Relaxed structures: PtPdTeSe3

One point defect at a time was put into PtPdTeSe3: Se vacancy (site 1 of 3); Pd interstitial. The perfect cell has 24 atoms. Its lattice was held, and the atoms relaxed.

A neutral Se vacancy (site 1 of 3) in PtPdTeSe3 (Pc), 24-atom cell, relaxed in PBEsol:
23
Lattice="0.0208 5.9048 6.0308 0.0208 -5.9048 6.0308 7.4309 -5.9048 0.0348" pbc="T T T"
Se 4.487 -3.787 2.339
Pd 3.802 -1.528 3.109
Pt 0.52 1.202 3.121
Te 0.687 -1.826 3.522
Se 3.113 -5.057 3.828
Se 3.034 0.758 3.798
Se 6.822 -5.267 5.233
Se 4.42 -8.095 5.335
Se 4.523 -2.137 5.453
Pt 6.934 -1.523 5.751
Pd 3.798 -4.408 6.142
Pt 0.307 -1.434 6.105
Pd 3.71 1.446 6.097
Te 0.973 -3.943 6.664
Se 2.913 -0.799 6.832
Te 0.65 2.312 6.773
Se 3.19 -6.711 6.863
Se 6.709 -6.686 8.268
Se 4.521 -3.701 8.41
Pt 7.038 -4.293 9.036
Pd 3.579 -1.489 9.149
Te 0.921 -2.162 9.715
Se 6.431 -5.054 11.348

A neutral Pd interstitial in PtPdTeSe3 (Pc), 24-atom cell, relaxed in PBEsol:
25
Lattice="0.0208 5.9048 6.0308 0.0208 -5.9048 6.0308 7.4309 -5.9048 0.0348" pbc="T T T"
Se 6.503 -6.704 2.322
Se 4.545 -3.696 2.284
Pt 7.146 -4.451 3.048
Pd 3.855 -1.425 2.994
Se 3.13 -5.046 3.733
Te 0.744 -2.173 3.779
Se 3.123 0.819 3.785
Se 4.543 -7.967 5.327
Se 6.517 -5.096 5.342
Se 4.661 -2.177 5.255
Pd 3.95 -4.435 6.025
Pd 4.009 1.522 5.987
Pt 7.119 -7.368 6.076
Pt 7.191 -1.501 6.093
Se 3.275 -0.714 6.686
Se 3.097 -6.644 6.768
Te 0.752 -3.713 6.797
Te 0.793 2.114 6.835
Pd 1.453 -0.47 8.336
Se 6.448 -6.746 8.378
Se 4.568 -3.74 8.361
Pd 4.024 -1.378 8.995
Pt 7.035 -4.407 9.079
Te 0.99 -2.395 9.991
Se 6.553 -5.129 11.391
